Orthorhombic NbPtCo2 from first principles

This crystal was derived from NbIrCo2 (Amm2) by replacing Ir by Pt.

The geometry is from PBEsol (VASP, 450 eV cutoff) under symmetry constraints. Values from the machine-learned potential PET-OMat-S and r2SCAN (GPAW) follow a separate relaxation.

Computing times, on virtual CPUs of a shared Intel Xeon server
Method | k-points | One run
PBEsol (VASP) | 9×8×8 | not given
r2SCAN (GPAW) | 9×8×8 | 16 min on 8 CPUs
PET-OMat-S | n/a | under 1 s on 1 CPU
One run is the wall time to compute the 8-atom cell from scratch, at fixed geometry with those k-points, plus any analysis of its bands, orbitals and charges, which differs between methods.

The density of states is a broadened average over interpolated bands, and can be 20% or more from the value at the Fermi level itself. Bulk NbPtCo2 was computed with parallel spins. At its relaxed geometry under PBEsol, one antiparallel start ends about 20 meV per magnetic atom higher, and no other order was tried.

Property | PBEsol | PET-OMat-S | r2SCAN
Formation energy (eV/atom) | −0.374 | −0.329 | n/a
Spin moment per atom (μB) | 0.23 | n/a | 0.47
Volume per atom (Å³) | 12.96 | 13.51 | n/a
Bulk modulus (GPa) | n/a | 222 | n/a
Density of states at E_F (states/eV per atom) | 0.57 | n/a | 0.48

It has no band gap in PBEsol, and the states at the Fermi level are mainly Co d. Local-orbital LDA in the program SIESTA disagrees on the density of states at E_F, giving 0.76 states/eV per atom. r2SCAN-L in the program VASP has no result, as it failed a test of convergence.

At 0 K, PET-OMat-S finds no imaginary vibration in a supercell of 64 atoms.

Orthorhombic, Amm2 (No. 38), with a = 4.227 Å, b = 5.290 Å, c = 9.270 Å
Co 2a (0, 0, 0.490), 2b (1/2, 0, 0.165), 4d (0, 0.241, 0.241)
Nb 2a (0, 0, 0.007), 2b (1/2, 0, 0.657)
Pt 4e (1/2, 0.244, 0.404)